Computed properties of MoWO4 (Pc)

This crystal was built from MoVO4 (Pc; itself made from VO2 by substitution) by replacing V by W.

PBEsol: plane-wave DFT, gave the structure
PET-OMAD-S: machine-learned potential, relaxed for itself

Computing times, on virtual CPUs of a shared Intel Xeon (Granite Rapids) server
Method | k-points | One run
PBEsol | 7×7×6 | 2.2 min on 2 CPUs
r2SCAN | 7×7×6 | 2.9 min on 2 CPUs
PET-OMAD-S | n/a | under 1 s on 1 CPU
One run is the wall time to compute the 12-atom cell from scratch, at fixed geometry with those k-points, plus any analysis of its bands, orbitals and charges, which differs between methods.

The density of states is a broadened average over interpolated bands, and can be 20% or more from the value at the Fermi level itself.

The crystal is monoclinic (Pc). Its primitive cell in POSCAR format:
MoWO4
1.0
5.5316 0 -0.4299
0 4.8739 0
-2.4744 0 5.0611
O W Mo
8 2 2
Direct
0.1157 0.471 0.3825
0.8923 0.9688 0.1246
0.8923 0.0312 0.6246
0.1157 0.529 0.8825
0.3878 0.9525 0.5897
0.6049 0.4454 0.904
0.6049 0.5546 0.404
0.3878 0.0475 0.0897
0.2308 0.2436 0.7163
0.2308 0.7564 0.2163
0.7685 0.7438 0.7829
0.7685 0.2562 0.2829

Property | Method and value
Formation energy (eV/atom) | PBEsol gives −2.033
Volume per atom (Å³) | PBEsol gives 10.94, PET-OMAD-S gives 10.98
Bulk modulus (GPa) | PET-OMAD-S gives 274
Density of states within 0.4 eV of E_F (states/eV per atom) | PBEsol gives 0.22

It has no band gap in PBEsol, and the states at the Fermi level are mainly Mo d, W d and O p.

At 0 K, PET-OMAD-S finds no imaginary vibration in a supercell of 24 atoms.